Nb5Fe4Au (P4/mmm)

This crystal was built from Ti5Fe4Rh (P4/mmm) by replacing Rh by Au, then replacing Ti by Nb.

Structure relaxed by PBEsol in a DFT program. Also run on that structure: the hybrid HSE06. Relaxed separately: the machine-learned potential MACE-MPA-0.

Computing times, on virtual CPUs of a shared AMD EPYC server
Method | k-points | One run
PBEsol | 11×11×2 | 78 s on 1 CPU
r2SCAN | 11×11×2 | 82 s on 1 CPU
HSE06 | 10×10×2 | 70 s on 12 CPUs
MACE-MPA-0 | n/a | under 1 s on 1 CPU
One run is the wall time to compute the 10-atom cell from scratch, at fixed geometry with those k-points, plus any analysis of its bands, orbitals and charges, which differs between methods.

HSE06 tends to make a metal's bands too wide and its moments too large, so a GGA is often nearer to measurement. The spins were started parallel, and another order may lie lower.

The crystal is tetragonal (P4/mmm). Its primitive cell in JSON:
{"lattice_angstrom": [[2.9624, 0.0, 0.0], [0.0, 2.9624, 0.0], [0.0, 0.0, 16.584]], "species": ["Nb", "Nb", "Nb", "Nb", "Nb", "Fe", "Fe", "Fe", "Fe", "Au"], "fractional": [[0.0, 0.0, 0.0], [0.0, 0.0, 0.1885], [0.0, 0.0, 0.8115], [0.0, 0.0, 0.377], [0.0, 0.0, 0.623], [0.5, 0.5, 0.0968], [0.5, 0.5, 0.9032], [0.5, 0.5, 0.277], [0.5, 0.5, 0.723], [0.5, 0.5, 0.5]]}

Property | Method and value
Formation energy (eV/atom) | PBEsol gives −0.069, MACE-MPA-0 gives −0.044
Spin moment per atom (μB) | PBEsol gives 0.36, HSE06 gives 0.55
Volume per atom (Å³) | PBEsol gives 14.55, MACE-MPA-0 gives 15.20
Bulk modulus (GPa) | MACE-MPA-0 gives 175

It has no band gap in PBEsol, and the states at the Fermi level are mainly Nb d and Fe d. It has none in HSE06 either. With 14×14×3 k-points in place of 11×11×2, PBEsol gives a spin moment per atom of 0.33 μB.

At 0 K, r2SCAN in a DFT program finds no imaginary vibration at the zone centre.